Relaxed structures: SnS

Biaxial strain was applied to SnS in the (0001) plane. Positive strain is tensile. The atoms and the rest of the lattice relaxed, so that the only stress is the imposed one.

SnS (P3m1), relaxed in LDA (ABINIT) (doubtful: it relaxed to a cell whose proportions differ from the given one's by over 8%):
{"group": "P3m1", "cell": {"a": 3.712, "c": 4.062}, "sites": [["S", "1b", "1/3", "2/3", 0.351], ["Sn", "1a", 0, 0, 0.9748]]}

SnS (P3m1), -0.75% biaxial strain in the (0001) plane, relaxed in r2SCAN+rVV10 (VASP) (doubtful: two programs disagree under rev-vdW-DF2):
{"group": "P3m1", "cell": {"a": 3.725, "c": 4.575}, "sites": [["S", "1b", "1/3", "2/3", 0.3244], ["Sn", "1a", 0, 0, 0.0014]]}

SnS (P3m1), -0.75% biaxial strain in the (0001) plane, relaxed in rev-vdW-DF2 (Quantum ESPRESSO) (doubtful: it relaxed to a cell whose proportions differ from the given one's by over 8%):
{"group": "P3m1", "cell": {"a": 3.815, "c": 4.314}, "sites": [["S", "1b", "1/3", "2/3", 0.3363], ["Sn", "1a", 0, 0, 0.9895]]}

SnS (P3m1), -0.75% biaxial strain in the (0001) plane, relaxed in LDA (ABINIT) (doubtful: it relaxed to a cell whose proportions differ from the given one's by over 8%):
{"group": "P3m1", "cell": {"a": 3.685, "c": 4.085}, "sites": [["S", "1b", "1/3", "2/3", 0.3509], ["Sn", "1a", 0, 0, 0.9749]]}

SnS (P3m1), +0.75% biaxial strain in the (0001) plane, relaxed in r2SCAN+rVV10 (VASP) (doubtful: two programs disagree under rev-vdW-DF2):
{"group": "P3m1", "cell": {"a": 3.781, "c": 4.493}, "sites": [["S", "1b", "1/3", "2/3", 0.3251], ["Sn", "1a", 0, 0, 0.0007]]}

SnS (P3m1), +0.75% biaxial strain in the (0001) plane, relaxed in rev-vdW-DF2 (Quantum ESPRESSO) (doubtful: it relaxed to a cell whose proportions differ from the given one's by over 8%):
{"group": "P3m1", "cell": {"a": 3.872, "c": 4.241}, "sites": [["S", "1b", "1/3", "2/3", 0.3369], ["Sn", "1a", 0, 0, 0.9889]]}

SnS (P3m1), +0.75% biaxial strain in the (0001) plane, relaxed in LDA (ABINIT) (doubtful: it relaxed to a cell whose proportions differ from the given one's by over 8%):
{"group": "P3m1", "cell": {"a": 3.74, "c": 4.037}, "sites": [["S", "1b", "1/3", "2/3", 0.3509], ["Sn", "1a", 0, 0, 0.9749]]}

SnS (P3m1), +1.5% biaxial strain in the (0001) plane, relaxed in r2SCAN+rVV10 (VASP) (doubtful: two programs disagree under rev-vdW-DF2):
{"group": "P3m1", "cell": {"a": 3.809, "c": 4.453}, "sites": [["S", "1b", "1/3", "2/3", 0.3255], ["Sn", "1a", 0, 0, 0.0003]]}

SnS (P3m1), +1.5% biaxial strain in the (0001) plane, relaxed in rev-vdW-DF2 (Quantum ESPRESSO) (doubtful: it relaxed to a cell whose proportions differ from the given one's by over 8%):
{"group": "P3m1", "cell": {"a": 3.901, "c": 4.206}, "sites": [["S", "1b", "1/3", "2/3", 0.3372], ["Sn", "1a", 0, 0, 0.9886]]}

SnS (P3m1), +1.5% biaxial strain in the (0001) plane, relaxed in LDA (ABINIT):
{"group": "P3m1", "cell": {"a": 3.768, "c": 4.088}, "sites": [["S", "1b", "1/3", "2/3", 0.3447], ["Sn", "1a", 0, 0, 0.9811]]}

SnS (P3m1), +1.5% biaxial strain in the (0001) plane, other dimensions held, relaxed in r2SCAN+rVV10 (VASP) (doubtful: two programs disagree under rev-vdW-DF2):
{"group": "P3m1", "cell": {"a": 3.809, "c": 4.534}, "sites": [["S", "1b", "1/3", "2/3", 0.3224], ["Sn", "1a", 0, 0, 0.0034]]}

SnS (P3m1), +1.5% biaxial strain in the (0001) plane, other dimensions held, relaxed in rev-vdW-DF2 (Quantum ESPRESSO) (doubtful: it relaxed to a cell whose proportions differ from the given one's by over 8%):
{"group": "P3m1", "cell": {"a": 3.901, "c": 4.278}, "sites": [["S", "1b", "1/3", "2/3", 0.3338], ["Sn", "1a", 0, 0, 0.992]]}

SnS (P3m1), +1.5% biaxial strain in the (0001) plane, other dimensions held, relaxed in LDA (ABINIT) (doubtful: it relaxed to a cell whose proportions differ from the given one's by over 8%):
{"group": "P3m1", "cell": {"a": 3.768, "c": 4.061}, "sites": [["S", "1b", "1/3", "2/3", 0.3462], ["Sn", "1a", 0, 0, 0.9796]]}
